SrLuAgCuO5 (P4mm)

SrLuAgCuO5 was built from BaYAgCuO5 (P4mm) by replacing Ba by Sr, then replacing Y by Lu.

Method
The geometry is from PBE (VASP, 520 eV cutoff) under symmetry constraints. Values from the machine-learned potential SevenNet-l3i5 follow a separate relaxation.

Computing times, on virtual CPUs of a shared server
Method | k-points | One run
PBE (VASP) | 8×8×4 | 3.1 min on 6 CPUs
HSE06 (VASP) | 4×4×2 | 15 min on 16 CPUs
SevenNet-l3i5 | n/a | under 1 s on 1 CPU
One run is the wall time to compute the 9-atom cell from scratch, at fixed geometry with those k-points, plus any analysis of its bands, orbitals and charges, which differs between methods.

A machine-learned potential finds that this structure, once disturbed, distorts and gains at least 55 meV per atom. The density of states is a broadened average over interpolated bands, and can be 20% or more from the value at the Fermi level itself. The spins were started parallel, and another order may lie lower.

Structure
The crystal is tetragonal, P4mm (No. 99), with a = 3.898 Å, c = 8.053 Å. Its sites are O 2c (0, 1/2, 0.618), 2c (0, 1/2, 0.277), 1a (0, 0, 0.984); Cu 1a (0, 0, 0.239); Lu 1b (1/2, 1/2, 0.457); Ag 1a (0, 0, 0.697); Sr 1b (1/2, 1/2, 0.021).

Properties
Formation energy (eV/atom): PBE gives −1.654, SevenNet-l3i5 gives −1.685
Spin moment per atom (μB): PBE gives 0.04
Volume per atom (Å³): PBE gives 13.60, SevenNet-l3i5 gives 13.44
Density of states at E_F (states/eV per atom): PBE gives 0.47

It has no band gap in PBE, and the states at the Fermi level are mainly O p and Cu d. With 10×10×5 k-points in place of 8×8×4, PBE gives a spin moment per atom of 0.00 μB and a density of states at E_F of 0.51 states/eV per atom.

Stability
At 0 K, SevenNet-l3i5 finds it unstable against strain.